Relaxed structures: VSi3C4

In VSi3C4, one C atom in 16 (site 4 of 4) was replaced by B or N. All runs used one cell of 32 atoms, in which the atoms and the lattice relaxed.

B substituting for C (site 4 of 4) in VSi3C4 (P3m1), 1 in 16, spin-polarized, relaxed in PBE:
{"group": "P3m1", "cell": {"a": 6.242, "c": 10.366}, "sites": [["B", "1a", 0, 0, 0.0007], ["C", "1a", 0, 0, 0.5116], ["C", "1b", "1/3", "2/3", 0.7522], ["C", "1c", "2/3", "1/3", 0.2407], ["C", "3d", 0.0004, 0.5002, 0.5079], ["C", "3d", 0.1694, 0.3388, 0.2448], ["C", "3d", 0.3357, 0.1679, 0.7513], ["C", "3d", 0.5001, 0.0001, 0.9975], ["Si", "1a", 0, 0, 0.1895], ["Si", "1a", 0, 0, 0.6962], ["Si", "1b", "1/3", "2/3", 0.9381], ["Si", "3d", 0.3363, 0.1681, 0.9379], ["Si", "3d", 0.5, 0, 0.1813], ["Si", "3d", 0.5002, 0.0005, 0.6931], ["V", "1c", "2/3", "1/3", 0.4339], ["V", "3d", 0.166, 0.3321, 0.4346]]}

N substituting for C (site 4 of 4) in VSi3C4 (P3m1), 1 in 16, spin-polarized, relaxed in PBE:
{"group": "P3m1", "cell": {"a": 6.169, "c": 10.395}, "sites": [["C", "1a", 0, 0, 0.511], ["C", "1b", "1/3", "2/3", 0.7541], ["C", "1c", "2/3", "1/3", 0.2407], ["C", "3d", 0.0006, 0.5003, 0.5108], ["C", "3d", 0.0008, 0.5004, 0.9982], ["C", "3d", 0.1666, 0.3333, 0.2381], ["C", "3d", 0.332, 0.166, 0.7549], ["N", "1a", 0, 0, 0.9956], ["Si", "1a", 0, 0, 0.1899], ["Si", "1a", 0, 0, 0.6917], ["Si", "1b", "1/3", "2/3", 0.9365], ["Si", "3d", 0.0011, 0.5005, 0.6923], ["Si", "3d", 0.3373, 0.1687, 0.9361], ["Si", "3d", 0.5004, 0.0008, 0.1842], ["V", "1c", "2/3", "1/3", 0.4367], ["V", "3d", 0.1661, 0.3322, 0.436]]}
